Relaxed structures from a DFT study of Mn on Ga's site in ZnInGaO4 (R3m)

They can include metastable forms and reference structures, such as a clean host or a free molecule. Learned potentials proposed many of the starting structures, and made any amorphous part.

A periodic cell (Ga8In9MnO36Zn9, charge +4), relaxed in r2SCAN:
63
Lattice="-4.966 -8.6013 0 4.966 -8.6013 0 -1.6553 -4.7785 8.5883" pbc="T T T"
Zn -1.652 -14.33 0.009
Zn -4.951 -8.612 0.021
Zn 1.65 -8.612 0.009
Zn -0.017 -5.729 0.017
O -3.302 -9.565 0.543
O 1.651 -6.69 0.527
O 0.056 -15.251 0.584
O -1.604 -12.394 0.576
O -0.004 -9.621 0.578
O 3.303 -9.628 0.584
O -1.708 -6.66 0.61
O -0.052 -3.797 0.609
O 1.652 -12.423 0.683
O -0.008 -17.199 2.458
Ga -0.053 -15.303 2.522
O -1.672 -14.345 2.473
O 1.664 -14.143 2.515
Ga -1.693 -12.465 2.529
O 0.162 -11.568 2.497
O 3.15 -11.575 2.512
O -3.308 -11.484 2.481
Ga -3.301 -9.564 2.507
Ga 0.014 -9.508 2.528
Ga 3.293 -9.51 2.52
O -1.641 -8.598 2.485
O 1.654 -8.586 2.474
Ga 1.655 -6.692 2.522
O 0.019 -5.748 2.491
Mn 1.656 -12.426 2.566
Ga -1.591 -6.71 2.552
Ga 0.047 -3.871 2.553
O -1.655 -18.226 4.424
O 0.055 -15.259 4.424
O -1.599 -12.391 4.442
O 1.648 -12.417 4.368
O -3.304 -9.563 4.444
O -0.002 -9.628 4.442
O -3.312 -15.293 4.474
O -5.017 -12.402 4.46
O -1.703 -6.656 4.46
In 0.01 -17.208 5.473
In -1.657 -14.332 5.52
In -3.309 -11.457 5.528
In -1.665 -8.611 5.527
In 1.65 -8.606 5.52
In 1.651 -14.368 5.624
In 3.336 -11.452 5.621
In 0.004 -5.738 5.565
In -0.036 -11.45 5.653
O -1.624 -16.267 6.56
O -3.302 -13.354 6.599
O 0.008 -13.384 6.611
O -4.954 -10.477 6.611
O -1.691 -10.493 6.641
O 1.662 -10.521 6.611
O -3.334 -7.676 6.613
O -0.019 -7.669 6.6
O -1.687 -4.761 6.627
Zn -1.661 -16.245 8.494
Zn -4.953 -10.513 8.53
Zn -3.305 -7.661 8.533
Zn -3.317 -13.378 8.571
Zn -0.007 -7.646 8.575

A periodic cell (Ga8In9MnO36Zn9, charge +4, atomic moments summing to 3.8 μB), relaxed in r2SCAN:
63
Lattice="-4.966 -8.6013 0 4.966 -8.6013 0 -1.6553 -4.7785 8.5883" pbc="T T T"
Zn -1.649 -14.317 0.009
Zn -1.653 -8.595 0.01
Zn 1.645 -8.615 0.01
Zn 4.961 -8.598 0.007
Zn -0.027 -5.718 0.016
Zn 1.651 -2.873 0.01
O -3.312 -9.557 0.529
O 1.655 -6.69 0.511
O 0.043 -15.276 0.569
O -1.611 -12.396 0.575
O 1.661 -12.429 0.616
O -0.004 -9.608 0.576
O 3.318 -9.605 0.57
O -1.7 -6.676 0.587
O -0.036 -3.793 0.588
O -1.67 -14.35 2.439
O -3.309 -11.48 2.445
O 1.658 -8.587 2.441
O 0.018 -5.748 2.436
O 0.006 -17.211 2.457
Ga -0.029 -15.302 2.524
O 1.659 -14.18 2.514
Ga -1.669 -12.457 2.538
O 0.141 -11.552 2.51
O 3.175 -11.555 2.516
Ga -3.304 -9.562 2.524
Ga 0.017 -9.531 2.539
Ga 3.302 -9.532 2.525
O -1.648 -8.601 2.451
Ga 1.652 -6.692 2.534
Mn 1.657 -12.428 2.581
Ga -1.617 -6.694 2.553
Ga 0.019 -3.859 2.553
O -1.666 -18.196 4.432
O 0.023 -15.269 4.431
O 1.65 -12.424 4.431
O -3.318 -15.29 4.472
O -4.984 -12.418 4.461
O -1.634 -12.41 4.453
O -3.293 -9.573 4.452
O -0.003 -9.589 4.454
O -1.673 -6.678 4.461
In 0.006 -17.208 5.491
In -1.657 -14.336 5.547
In 1.652 -8.603 5.547
In 1.649 -14.354 5.584
In -3.309 -11.465 5.554
In -0.021 -11.459 5.615
In 3.322 -11.459 5.583
In -1.659 -8.608 5.55
In -0.001 -5.736 5.579
O -1.635 -16.26 6.573
O -3.306 -13.365 6.63
O -0.002 -13.385 6.627
O -4.964 -10.49 6.601
O 1.658 -10.513 6.628
O -3.329 -7.662 6.6
O -0.013 -7.659 6.63
O -1.677 -4.766 6.624
O -1.676 -10.502 6.651
Zn -1.629 -16.261 8.515
Zn -4.962 -10.494 8.532
Zn -3.326 -7.661 8.531

A periodic cell (Ga8In9MnO36Zn9, charge +2, atomic moments summing to 1.9 μB), relaxed in r2SCAN:
63
Lattice="-4.966 -8.6013 0 4.966 -8.6013 0 -1.6553 -4.7785 8.5883" pbc="T T T"
Zn -1.649 -14.327 0.007
Zn -4.958 -8.61 0.008
Zn 1.649 -8.615 0.006
Zn -0.016 -5.729 0.007
O 1.653 -6.692 0.539
O 0.034 -15.276 0.583
O -1.626 -12.4 0.582
O 1.653 -12.426 0.619
O -3.306 -9.564 0.551
O -0.008 -9.599 0.583
O 3.312 -9.6 0.584
O -1.692 -6.682 0.593
O -0.028 -3.801 0.594
O 0.001 -17.205 2.499
Ga -0.038 -15.302 2.52
O -1.667 -14.342 2.492
O 1.659 -14.183 2.516
Ga -1.682 -12.453 2.527
O 3.18 -11.551 2.517
O -3.308 -11.475 2.504
O 0.135 -11.549 2.508
Ga -3.304 -9.562 2.513
Ga 0.011 -9.521 2.526
Ga 3.3 -9.522 2.52
O -1.649 -8.602 2.505
O 1.655 -8.589 2.494
Ga -1.613 -6.703 2.532
Ga 1.655 -6.691 2.516
O 0.014 -5.744 2.498
Ga 0.032 -3.856 2.533
Mn 1.656 -12.426 2.55
O -1.658 -18.204 4.437
O 0.034 -15.27 4.437
O 1.65 -12.423 4.424
O -0.001 -9.605 4.45
O -3.312 -15.292 4.471
O -4.996 -12.409 4.455
O -1.618 -12.402 4.451
O -3.304 -9.563 4.459
O -1.685 -6.673 4.454
In 0.007 -17.208 5.491
In -1.656 -14.332 5.527
In -3.309 -11.461 5.531
In -1.662 -8.609 5.529
In 1.651 -8.604 5.526
In 1.654 -14.35 5.583
In -0.019 -11.459 5.612
In 3.322 -11.463 5.584
In 0 -5.735 5.552
O -1.636 -16.26 6.571
O -3.306 -13.363 6.597
O 0.002 -13.386 6.616
O -4.963 -10.492 6.599
O -1.677 -10.501 6.631
O 1.661 -10.513 6.616
O -3.326 -7.661 6.598
O -0.014 -7.661 6.596
O -1.672 -4.77 6.616
Zn -1.651 -16.252 8.522
Zn -4.96 -10.506 8.539
Zn -3.316 -7.66 8.538
Zn -3.315 -13.384 8.571
Zn -0.003 -7.647 8.571

A periodic cell (Ga8In9MnO36Zn9, atomic moments summing to 3.8 μB), relaxed in r2SCAN:
63
Lattice="-4.966 -8.6013 0 4.966 -8.6013 0 -1.6553 -4.7785 8.5883" pbc="T T T"
Zn -0.007 -11.469 0.011
Zn -3.312 -5.753 0.002
Zn -1.644 -2.864 0.003
O -0.007 -15.298 0.544
O -1.659 -12.44 0.543
O -3.315 -9.558 0.549
O 0.008 -9.553 0.543
O 3.31 -9.554 0.544
O -1.65 -6.693 0.549
O 1.653 -6.693 0.55
O 0.001 -3.832 0.549
O 1.66 -12.431 0.603
O 0.003 -17.205 2.506
Ga -0.005 -15.3 2.521
O 1.654 -14.388 2.506
O -1.656 -14.341 2.502
Ga -1.661 -12.43 2.52
Mn 1.659 -12.428 2.521
O -3.308 -11.469 2.499
O -0.043 -11.445 2.5
O 3.354 -11.443 2.508
Ga -3.311 -9.558 2.522
Ga 0.001 -9.552 2.52
Ga 3.315 -9.551 2.521
O -1.655 -8.606 2.499
O 1.659 -8.601 2.503
Ga -1.652 -6.699 2.522
Ga 1.655 -6.692 2.523
O 0.001 -5.736 2.512
Ga 0.008 -3.823 2.522
O 1.659 -12.427 4.429
O -1.656 -18.151 4.481
O -3.307 -15.295 4.478
O -0.008 -15.295 4.48
O -4.96 -12.424 4.48
O -1.663 -12.432 4.477
O -3.31 -9.559 4.478
O 0.001 -9.549 4.477
O -1.653 -6.697 4.479
In -0.002 -17.201 5.548
In 1.652 -14.346 5.533
In -0.009 -11.465 5.522
In 3.318 -11.463 5.532
In 0 -5.735 5.543
In -1.658 -14.338 5.553
In -3.313 -11.469 5.553
In -1.657 -8.6 5.554
In 1.656 -8.598 5.554
O -1.653 -16.249 6.628
O -3.315 -13.38 6.613
O 0.011 -13.368 6.59
O -4.969 -10.504 6.621
O -1.657 -10.512 6.604
O 1.651 -10.529 6.59
O -3.319 -7.648 6.622
O -0.002 -7.642 6.613
O -1.671 -4.77 6.589
Zn -3.31 -13.385 8.583
Zn 0.005 -13.377 8.565
Zn -1.654 -10.518 8.574
Zn 1.65 -10.525 8.565
Zn 0 -7.65 8.583
Zn -1.656 -4.783 8.564

A periodic cell (Ga8In9MnO36Zn9, charge +1, atomic moments summing to 2.9 μB), relaxed in r2SCAN:
63
Lattice="-4.966 -8.6013 0 4.966 -8.6013 0 -1.6553 -4.7785 8.5883" pbc="T T T"
Zn -0.034 -5.718 0.003
O -3.311 -9.561 0.548
O 1.628 -6.677 0.548
O -0.007 -15.295 0.556
O -1.624 -12.415 0.567
O 1.692 -12.45 0.621
O 0.005 -9.593 0.566
O 3.305 -9.554 0.556
O -1.687 -6.697 0.577
O -0.015 -3.795 0.577
O 0.009 -17.21 2.505
Ga -0.033 -15.31 2.521
O -1.67 -14.346 2.5
O 1.607 -14.302 2.516
Mn 1.697 -12.452 2.535
Ga -1.642 -12.449 2.522
O -3.29 -11.477 2.501
O 0.113 -11.531 2.51
O 3.252 -11.445 2.516
Ga -3.3 -9.565 2.516
Ga 0.027 -9.556 2.522
Ga 3.308 -9.521 2.52
O -1.639 -8.618 2.501
O 1.656 -8.584 2.5
Ga -1.651 -6.707 2.527
Ga 1.637 -6.68 2.522
O -0.016 -5.727 2.504
Ga 0.014 -3.82 2.527
O 1.682 -12.442 4.426
O -1.662 -18.16 4.467
O -3.324 -15.286 4.478
O -0.004 -15.287 4.467
O -4.978 -12.405 4.46
O -1.628 -12.411 4.459
O -3.306 -9.562 4.467
O 0.001 -9.589 4.46
O -1.678 -6.692 4.46
In 0 -17.205 5.518
In -1.66 -14.334 5.54
In -3.308 -11.464 5.538
In -1.659 -8.609 5.538
In 1.651 -8.601 5.54
In -0.01 -5.729 5.544
In 1.649 -14.354 5.558
In -0.008 -11.464 5.573
In 3.322 -11.455 5.558
O -1.647 -16.253 6.604
O -3.312 -13.369 6.603
O 0.005 -13.375 6.602
O -4.964 -10.498 6.608
O -1.67 -10.505 6.623
O 1.654 -10.523 6.604
O -3.323 -7.657 6.606
O -0.01 -7.652 6.604
O -1.671 -4.77 6.595
Zn -1.631 -16.264 8.555
Zn -4.956 -16.249 8.579
Zn -3.307 -13.394 8.578
Zn -0.007 -13.37 8.581
Zn -4.981 -10.539 8.558
Zn 1.641 -10.517 8.582
Zn -3.301 -7.624 8.556
Zn -1.652 -4.785 8.572

A periodic cell (Ga8In9MnO36Zn9, charge +3, atomic moments summing to 1 μB), relaxed in r2SCAN:
63
Lattice="-4.966 -8.6013 0 4.966 -8.6013 0 -1.6553 -4.7785 8.5883" pbc="T T T"
Zn -1.642 -14.324 0.004
Zn -4.953 -8.605 0.007
Zn 1.655 -8.614 0.005
Zn -0.01 -5.724 0.009
O -3.298 -9.561 0.545
O 1.66 -6.689 0.525
O 0.043 -15.274 0.574
O -1.612 -12.396 0.575
O 1.661 -12.425 0.623
O 0 -9.604 0.577
O 3.321 -9.599 0.576
O -1.688 -6.674 0.589
O -0.028 -3.796 0.59
O 0.007 -17.203 2.48
Ga -0.03 -15.299 2.525
O -1.663 -14.344 2.467
O 1.666 -14.176 2.51
Ga -1.675 -12.454 2.535
O 0.146 -11.552 2.504
O 3.181 -11.553 2.512
O -3.303 -11.48 2.482
Ga -3.297 -9.562 2.522
Ga 0.018 -9.52 2.535
Ga 3.305 -9.521 2.527
O -1.64 -8.597 2.484
O 1.66 -8.586 2.469
Ga -1.608 -6.697 2.546
Ga 1.66 -6.689 2.528
O 0.021 -5.743 2.473
Ga 0.034 -3.856 2.547
Mn 1.661 -12.423 2.561
O -1.652 -18.2 4.438
O 0.037 -15.27 4.436
O 1.657 -12.424 4.416
O -3.307 -15.29 4.473
O -4.987 -12.411 4.461
O -1.614 -12.403 4.452
O -3.293 -9.564 4.46
O 0.004 -9.603 4.452
O -1.675 -6.672 4.459
In 0.013 -17.207 5.487
In -1.648 -14.332 5.53
In -3.301 -11.462 5.534
In -1.652 -8.605 5.533
In 1.657 -8.604 5.529
In 1.659 -14.35 5.579
In -0.01 -11.461 5.609
In 3.326 -11.461 5.579
In 0.006 -5.737 5.562
O -1.629 -16.26 6.576
O -3.299 -13.361 6.606
O 0.012 -13.384 6.619
O -4.957 -10.491 6.605
O -1.667 -10.501 6.638
O 1.667 -10.516 6.618
O -3.321 -7.66 6.606
O -0.006 -7.662 6.608
O -1.67 -4.766 6.621
Zn -1.644 -16.25 8.516
Zn -4.954 -10.504 8.538
Zn -3.31 -7.655 8.537
Zn -3.309 -13.377 8.575
Zn 0.001 -7.642 8.576

A periodic cell (Ga24In25MnO100Zn25, charge +2, atomic moments summing to 1.9 μB), relaxed in r2SCAN:
175
Lattice="-8.2766 -4.7785 8.5883 0 9.557 8.5883 -8.2766 4.7785 -8.5883" pbc="T T T"
Ga -9.931 3.822 -6.069
Ga -6.622 3.822 -6.069
O -8.276 4.778 -6.073
Ga -8.276 6.689 -6.069
O -9.937 3.82 -4.115
O -6.619 3.821 -4.115
O -8.278 6.695 -4.115
In -8.277 4.779 -3.077
In -13.246 1.911 -3.034
In -9.938 1.91 -3.048
In -6.618 1.91 -3.049
In -3.31 1.911 -3.035
In -11.591 4.775 -3.048
In -4.964 4.775 -3.049
In -9.931 7.651 -3.046
In -6.624 7.651 -3.046
In -8.278 10.515 -3.032
O -11.578 2.873 -1.962
O -8.278 2.877 -1.981
O -4.977 2.873 -1.963
O -9.925 5.729 -1.981
O -6.63 5.73 -1.982
O -8.277 8.59 -1.962
Zn -11.586 2.869 -0.003
Zn -8.275 2.87 -0.046
Zn -4.965 2.867 -0.005
Zn -9.938 5.735 -0.047
Zn -6.619 5.732 -0.047
Zn -8.278 8.597 -0.002
O -13.237 1.916 0.554
O -9.901 1.931 0.591
O -6.651 1.929 0.589
O -3.315 1.915 0.554
O -11.563 4.795 0.59
O -8.278 4.782 0.619
O -4.992 4.794 0.589
O -9.934 7.61 0.591
O -6.622 7.608 0.593
O -8.277 10.504 0.554
Ga -11.591 -0.959 2.524
Ga -8.276 -0.961 2.525
Ga -4.962 -0.96 2.525
O -13.244 -0.002 2.508
O -9.932 0.003 2.505
O -6.62 0.003 2.506
O -3.308 -0.003 2.508
Ga -13.263 1.899 2.524
Ga -9.974 1.897 2.536
Ga -6.576 1.895 2.535
Ga -3.288 1.898 2.524
O -14.9 2.867 2.507
O -11.604 2.858 2.503
O -4.947 2.856 2.501
O -1.652 2.867 2.508
O -8.27 3.013 2.51
Ga -11.628 4.75 2.537
Ga -4.925 4.747 2.536
Ga -14.905 4.777 2.525
Mn -8.278 4.783 2.549
Ga -1.648 4.777 2.525
O -13.244 5.732 2.506
O -9.821 5.657 2.51
O -6.733 5.651 2.512
O -3.309 5.731 2.506
Ga -13.249 7.649 2.525
Ga -3.306 7.648 2.526
Ga -9.928 7.688 2.535
Ga -6.627 7.687 2.535
O -11.586 8.602 2.507
O -8.278 8.615 2.504
O -4.968 8.601 2.506
Ga -11.589 10.519 2.524
Ga -8.277 10.533 2.523
Ga -4.965 10.518 2.524
O -9.932 11.469 2.508
O -6.622 11.47 2.508
O -8.279 4.783 4.423
O -11.587 -0.953 4.476
O -8.278 -0.951 4.473
O -4.968 -0.953 4.477
O -13.239 1.915 4.477
O -9.905 1.933 4.454
O -6.649 1.932 4.454
O -3.316 1.914 4.478
O -14.898 4.779 4.478
O -11.563 4.792 4.456
O -4.994 4.791 4.456
O -1.658 4.778 4.478
O -13.242 7.644 4.473
O -9.932 7.612 4.454
O -6.626 7.611 4.453
O -3.315 7.644 4.473
O -11.588 10.512 4.477
O -8.278 10.506 4.477
O -4.968 10.512 4.477
In -8.277 -2.874 5.544
In -9.93 -0.008 5.549
In -6.625 -0.009 5.55
In -11.59 2.868 5.55
In -14.906 8.606 5.545
In -11.599 8.604 5.549
In -8.279 8.601 5.548
In -4.958 8.604 5.549
In -1.65 8.605 5.545
In -8.278 2.853 5.584
In -4.964 2.866 5.552
In -13.252 5.742 5.551
In -9.95 5.744 5.588
In -6.608 5.743 5.585
In -3.304 5.741 5.552
O -9.932 -1.912 6.606
O -6.624 -1.911 6.607
O -11.582 0.962 6.605
O -8.278 0.952 6.609
O -4.972 0.961 6.606
O -13.238 3.825 6.607
O -9.923 3.83 6.599
O -6.633 3.83 6.598
O -3.318 3.825 6.607
O -14.901 6.693 6.607
O -11.594 6.694 6.612
O -8.279 6.677 6.598
O -4.963 6.693 6.61
O -1.656 6.692 6.608
O -6.625 9.549 6.604
O -13.246 9.558 6.607
O -9.932 9.55 6.606
O -3.31 9.558 6.607
Zn -9.929 -1.914 8.573
Zn -6.624 -1.914 8.574
Zn -8.277 0.949 8.584
Zn -11.583 0.959 8.575
Zn -4.971 0.959 8.577
Zn -13.241 3.824 8.578
Zn -9.934 3.822 8.587
Zn -6.622 3.824 8.586
Zn -3.314 3.824 8.578
Zn -14.901 6.694 8.574
Zn -11.597 6.696 8.587
Zn -8.277 6.691 8.586
Zn -4.959 6.695 8.585
Zn -1.654 6.694 8.575
Zn -13.248 9.558 8.573
Zn -9.931 9.555 8.577
Zn -6.623 9.553 8.575
Zn -3.306 9.556 8.573
O -8.277 -2.868 9.14
O -9.94 -0.003 9.142
O -6.615 -0.002 9.142
O -11.593 2.864 9.142
O -8.278 2.865 9.132
O -4.963 2.865 9.142
O -13.251 5.729 9.142
O -9.936 5.737 9.13
O -6.62 5.737 9.132
O -3.305 5.729 9.142
O -14.9 8.603 9.14
O -11.586 8.613 9.142
O -8.277 8.608 9.141
O -4.969 8.612 9.142
O -1.654 8.603 9.141
O -8.277 0.954 11.087
Ga -8.277 2.867 11.11
O -9.932 3.823 11.083
O -6.622 3.823 11.083
Ga -9.933 5.735 11.109
Ga -6.621 5.735 11.11
O -11.589 6.691 11.086
O -8.277 6.691 11.082
O -4.964 6.691 11.088
O -8.278 2.863 13.059
O -9.937 5.737 13.058
O -6.619 5.738 13.059
O -8.278 4.78 15.193
Zn -8.277 4.779 17.16

A periodic cell (Ga24In25MnO100Zn25, atomic moments summing to 3.8 μB), relaxed in r2SCAN:
175
Lattice="-8.2766 -4.7785 8.5883 0 9.557 8.5883 -8.2766 4.7785 -8.5883" pbc="T T T"
Ga -9.931 3.823 -6.062
Ga -6.622 3.823 -6.062
O -8.276 4.778 -6.08
Ga -8.276 6.689 -6.062
O -9.931 3.824 -4.109
O -6.623 3.824 -4.109
O -8.277 6.688 -4.108
In -13.243 1.911 -3.043
In -9.931 1.913 -3.034
In -6.623 1.913 -3.035
In -3.31 1.911 -3.043
In -11.585 4.779 -3.033
In -8.277 4.779 -3.035
In -4.968 4.779 -3.035
In -9.931 7.644 -3.033
In -6.622 7.644 -3.035
In -8.277 10.514 -3.043
O -11.59 2.865 -1.981
O -8.277 2.873 -1.965
O -4.964 2.866 -1.982
O -9.926 5.731 -1.964
O -6.627 5.731 -1.965
O -8.276 8.605 -1.981
Zn -8.276 2.846 0.006
Zn -11.593 2.865 -0.012
Zn -4.96 2.864 -0.014
Zn -9.947 5.743 0.009
Zn -6.603 5.745 0.006
Zn -8.277 8.608 -0.013
O -9.941 1.907 0.549
O -6.611 1.906 0.55
O -11.597 4.774 0.549
O -4.956 4.773 0.55
O -9.933 7.657 0.549
O -6.622 7.657 0.549
O -13.247 1.91 0.555
O -3.306 1.909 0.555
O -8.274 4.778 0.6
O -8.277 10.518 0.555
Ga -11.589 -0.957 2.524
Ga -8.276 -0.957 2.522
Ga -4.963 -0.958 2.525
O -13.243 -0.001 2.508
O -9.934 -0.007 2.503
O -6.618 -0.008 2.503
O -3.308 -0.001 2.508
Ga -13.243 1.911 2.526
Ga -9.936 1.903 2.524
Ga -6.617 1.902 2.524
Ga -3.308 1.91 2.526
O -8.276 2.812 2.502
O -14.898 2.866 2.509
O -11.588 2.866 2.507
O -4.963 2.866 2.508
O -1.653 2.866 2.508
Ga -14.9 4.777 2.525
Ga -11.596 4.78 2.524
Mn -8.274 4.777 2.517
Ga -4.956 4.779 2.524
Ga -1.652 4.777 2.525
O -13.249 5.735 2.503
O -3.302 5.735 2.503
O -9.977 5.76 2.499
O -6.574 5.761 2.502
Ga -13.243 7.646 2.523
Ga -3.309 7.647 2.523
Ga -9.937 7.653 2.524
Ga -6.615 7.653 2.524
O -11.591 8.607 2.503
O -8.276 8.602 2.507
O -4.961 8.607 2.503
Ga -11.587 10.515 2.525
Ga -8.276 10.514 2.526
Ga -4.966 10.516 2.524
O -9.931 11.469 2.509
O -6.621 11.469 2.508
O -8.277 4.778 4.424
O -11.59 -0.955 4.476
O -8.277 -0.956 4.474
O -4.963 -0.955 4.477
O -13.247 1.909 4.479
O -9.939 1.908 4.478
O -6.614 1.908 4.478
O -3.305 1.908 4.479
O -14.899 4.776 4.476
O -11.594 4.775 4.477
O -4.959 4.774 4.478
O -1.654 4.776 4.477
O -13.244 7.646 4.474
O -3.31 7.646 4.474
O -9.932 7.653 4.477
O -6.622 7.654 4.478
O -11.586 10.515 4.476
O -8.277 10.518 4.479
O -4.968 10.515 4.476
In -8.277 -2.868 5.546
In -9.933 -0.003 5.548
In -6.62 -0.003 5.548
In -11.589 2.866 5.55
In -8.276 2.859 5.532
In -4.964 2.866 5.548
In -13.246 5.735 5.548
In -9.939 5.738 5.531
In -6.615 5.738 5.532
In -3.308 5.735 5.548
In -14.899 8.602 5.546
In -11.589 8.604 5.548
In -8.277 8.603 5.549
In -4.964 8.604 5.548
In -1.655 8.602 5.546
O -9.931 -1.914 6.607
O -6.622 -1.913 6.607
O -11.587 0.956 6.61
O -8.277 0.954 6.606
O -4.967 0.956 6.61
O -13.242 3.824 6.609
O -9.917 3.831 6.593
O -6.635 3.83 6.593
O -3.312 3.823 6.61
O -14.899 6.692 6.607
O -11.589 6.691 6.605
O -8.277 6.673 6.592
O -4.965 6.691 6.606
O -1.654 6.691 6.607
O -13.245 9.558 6.607
O -9.932 9.556 6.609
O -6.622 9.556 6.61
O -3.309 9.558 6.607
Zn -9.93 -1.913 8.576
Zn -6.623 -1.912 8.576
Zn -11.581 0.957 8.578
Zn -8.277 0.957 8.574
Zn -4.972 0.957 8.577
Zn -13.24 3.828 8.577
Zn -9.929 3.826 8.567
Zn -6.626 3.826 8.567
Zn -3.315 3.828 8.578
Zn -14.899 6.693 8.575
Zn -11.587 6.691 8.573
Zn -8.277 6.686 8.567
Zn -4.967 6.69 8.574
Zn -1.655 6.692 8.576
Zn -13.245 9.558 8.575
Zn -9.935 9.553 8.577
Zn -6.619 9.552 8.577
Zn -3.308 9.557 8.576
O -8.277 -2.868 9.143
O -9.928 -0.003 9.142
O -6.625 -0.002 9.142
O -11.583 2.871 9.138
O -8.277 2.868 9.139
O -4.971 2.871 9.138
O -13.244 5.74 9.141
O -9.932 5.735 9.139
O -6.623 5.735 9.139
O -3.31 5.739 9.142
O -14.899 8.603 9.143
O -11.592 8.601 9.141
O -8.277 8.597 9.138
O -4.962 8.6 9.142
O -1.654 8.603 9.143
O -8.276 0.956 11.093
Ga -8.276 2.868 11.111
O -9.931 3.823 11.092
O -6.622 3.823 11.091
Ga -9.931 5.734 11.111
Ga -6.622 5.734 11.111
O -11.586 6.689 11.094
O -8.276 6.689 11.092
O -4.966 6.689 11.093
O -8.277 2.868 13.062
O -9.932 5.734 13.062
O -6.622 5.734 13.061
O -8.277 4.779 15.195
Zn -8.277 4.779 17.164

A periodic cell (Ga24In25MnO100Zn25, charge +1, atomic moments summing to 2.9 μB), relaxed in r2SCAN:
175
Lattice="-8.2766 -4.7785 8.5883 0 9.557 8.5883 -8.2766 4.7785 -8.5883" pbc="T T T"
Ga -9.935 3.826 -6.066
Ga -6.623 3.825 -6.066
O -8.278 4.78 -6.074
Ga -8.28 6.692 -6.066
O -9.939 3.825 -4.113
O -6.623 3.825 -4.112
O -8.281 6.696 -4.113
In -8.279 4.781 -3.063
In -13.246 1.909 -3.039
In -9.938 1.912 -3.043
In -6.623 1.916 -3.039
In -3.314 1.914 -3.032
In -11.592 4.779 -3.043
In -4.97 4.778 -3.04
In -9.934 7.651 -3.043
In -6.624 7.652 -3.044
In -8.276 10.518 -3.039
O -11.588 2.872 -1.975
O -8.284 2.879 -1.976
O -4.977 2.875 -1.962
O -9.925 5.731 -1.975
O -6.634 5.736 -1.976
O -8.28 8.602 -1.976
Zn -3.312 0.006 -0.008
Zn -8.297 2.84 -0.028
Zn -11.596 2.864 -0.011
Zn -4.98 2.876 0.002
Zn -1.66 2.866 -0.008
Zn -13.233 5.733 -0.007
Zn -9.911 5.724 -0.027
Zn -6.608 5.768 -0.029
Zn -11.58 8.596 -0.008
Zn -8.277 8.613 -0.011
O -13.247 1.914 0.555
O -9.939 1.906 0.563
O -6.649 1.92 0.579
O -3.326 1.921 0.559
O -11.554 4.787 0.573
O -8.24 4.757 0.619
O -4.987 4.8 0.579
O -9.922 7.615 0.572
O -6.619 7.656 0.563
O -8.28 10.518 0.555
Ga -11.593 -0.961 2.527
Ga -8.278 -0.962 2.527
Ga -4.965 -0.958 2.526
O -13.245 0 2.511
O -9.936 -0.009 2.509
O -6.624 0 2.508
O -3.313 0.004 2.511
Ga -13.256 1.906 2.525
Ga -9.965 1.887 2.531
Ga -6.619 1.903 2.531
Ga -3.311 1.912 2.525
O -14.901 2.868 2.51
O -11.598 2.859 2.508
O -8.329 2.903 2.512
O -4.976 2.873 2.506
O -1.66 2.868 2.511
Ga -14.894 4.779 2.525
Ga -11.583 4.757 2.529
Mn -8.239 4.756 2.531
Ga -4.959 4.781 2.531
Ga -1.653 4.779 2.526
O -13.225 5.727 2.505
O -9.825 5.675 2.507
O -3.312 5.737 2.508
O -6.682 5.763 2.513
Ga -13.239 7.644 2.524
Ga -9.911 7.654 2.528
Ga -6.618 7.688 2.531
Ga -3.305 7.651 2.527
O -11.572 8.591 2.505
O -8.275 8.617 2.507
O -4.96 8.61 2.509
Ga -11.585 10.51 2.525
Ga -8.278 10.528 2.525
Ga -4.964 10.521 2.527
O -9.934 11.472 2.51
O -6.622 11.471 2.511
O -8.247 4.761 4.42
O -11.594 -0.955 4.481
O -8.28 -0.955 4.477
O -4.969 -0.955 4.477
O -13.246 1.913 4.479
O -9.933 1.91 4.477
O -6.641 1.92 4.464
O -3.32 1.918 4.478
O -14.893 4.783 4.475
O -11.559 4.788 4.461
O -4.983 4.793 4.463
O -1.658 4.782 4.477
O -13.24 7.645 4.473
O -9.925 7.618 4.461
O -6.62 7.649 4.477
O -3.313 7.65 4.477
O -11.588 10.508 4.475
O -8.279 10.517 4.479
O -4.97 10.519 4.481
In -8.279 -2.871 5.549
In -11.59 2.865 5.549
In -13.241 5.739 5.546
In -14.901 8.604 5.547
In -11.59 8.599 5.546
In -8.276 8.606 5.549
In -1.653 8.606 5.549
In -9.936 -0.008 5.556
In -6.625 -0.007 5.551
In -8.28 2.849 5.565
In -4.971 2.871 5.55
In -9.934 5.736 5.564
In -6.608 5.747 5.565
In -3.306 5.742 5.552
In -4.961 8.61 5.556
O -9.935 -1.913 6.612
O -6.624 -1.913 6.609
O -8.277 0.95 6.614
O -11.592 0.958 6.614
O -4.971 0.96 6.609
O -13.235 3.828 6.603
O -9.918 3.831 6.598
O -6.633 3.83 6.599
O -3.316 3.826 6.609
O -14.896 6.692 6.606
O -11.586 6.69 6.608
O -8.276 6.675 6.598
O -4.961 6.695 6.614
O -1.654 6.694 6.609
O -9.932 9.549 6.603
O -13.242 9.556 6.606
O -6.625 9.562 6.614
O -3.31 9.562 6.612
Zn -6.627 -1.912 8.577
Zn -11.584 0.961 8.582
Zn -8.273 0.951 8.586
Zn -13.234 3.835 8.574
Zn -9.928 3.825 8.58
Zn -6.619 3.822 8.58
Zn -14.9 6.695 8.575
Zn -11.59 6.692 8.58
Zn -8.276 6.687 8.581
Zn -4.96 6.69 8.586
Zn -1.657 6.697 8.577
Zn -9.937 9.545 8.574
Zn -13.247 9.558 8.575
Zn -6.623 9.553 8.582
O -8.282 -2.865 9.144
O -9.936 0.001 9.145
O -6.61 0.001 9.144
O -11.587 2.871 9.142
O -8.274 2.867 9.139
O -4.961 2.865 9.142
O -13.247 5.739 9.144
O -9.933 5.736 9.139
O -6.619 5.734 9.139
O -3.305 5.726 9.144
O -14.902 8.605 9.143
O -11.593 8.603 9.144
O -8.279 8.6 9.142
O -4.968 8.605 9.145
O -1.659 8.607 9.144
O -8.273 0.954 11.093
Ga -8.273 2.867 11.113
O -9.928 3.823 11.091
O -6.615 3.82 11.09
Ga -9.931 5.734 11.114
Ga -6.619 5.732 11.113
O -11.586 6.69 11.094
O -8.274 6.687 11.091
O -4.962 6.689 11.093
O -8.276 2.868 13.062
O -9.936 5.737 13.065
O -6.621 5.735 13.062
O -8.277 4.779 15.196
Zn -8.279 4.781 17.164
